Relaxed structures: CoMnO3

A uniaxial stress strained CoMnO3 along [0001]. Positive strain is tensile. The atoms and the rest of the lattice relaxed, so that the only stress is the imposed one.

CoMnO3 (R-3), spin-polarized, relaxed in PBEsol (VASP):
{"group": "R-3", "cell": {"a": 4.813, "c": 13.65}, "sites": [["Co", "6c", 0, 0, 0.3552], ["Mn", "6c", 0, 0, 0.1543], ["O", "18f", 0.0129, 0.6965, 0.7542]]}

CoMnO3 (R-3), -3% uniaxial strain along [0001], spin-polarized, relaxed in PBEsol (VASP):
{"group": "R-3", "cell": {"a": 4.86, "c": 13.241}, "sites": [["Co", "6c", 0, 0, 0.357], ["Mn", "6c", 0, 0, 0.1535], ["O", "18f", 0.0129, 0.3156, 0.7536]]}

CoMnO3 (R-3), -1.5% uniaxial strain along [0001], spin-polarized, relaxed in PBEsol (VASP):
{"group": "R-3", "cell": {"a": 4.836, "c": 13.446}, "sites": [["Co", "6c", 0, 0, 0.3561], ["Mn", "6c", 0, 0, 0.1539], ["O", "18f", 0.0129, 0.316, 0.7539]]}

CoMnO3 (R-3), +1.5% uniaxial strain along [0001], spin-polarized, relaxed in PBEsol (VASP):
{"group": "R-3", "cell": {"a": 4.791, "c": 13.855}, "sites": [["Co", "6c", 0, 0, 0.3545], ["Mn", "6c", 0, 0, 0.1548], ["O", "18f", 0.0129, 0.3167, 0.7546]]}

CoMnO3 (R-3), +3% uniaxial strain along [0001], spin-polarized, relaxed in PBEsol (VASP):
{"group": "R-3", "cell": {"a": 4.769, "c": 14.06}, "sites": [["Co", "6c", 0, 0, 0.3538], ["Mn", "6c", 0, 0, 0.1552], ["O", "18f", 0.0129, 0.317, 0.7549]]}

CoMnO3 (R-3), +3% uniaxial strain along [0001], other dimensions held, spin-polarized, relaxed in PBEsol (VASP):
{"group": "R-3", "cell": {"a": 4.813, "c": 14.06}, "sites": [["Co", "6c", 0, 0, 0.3552], ["Mn", "6c", 0, 0, 0.1552], ["O", "18f", 0.0135, 0.3168, 0.7551]]}
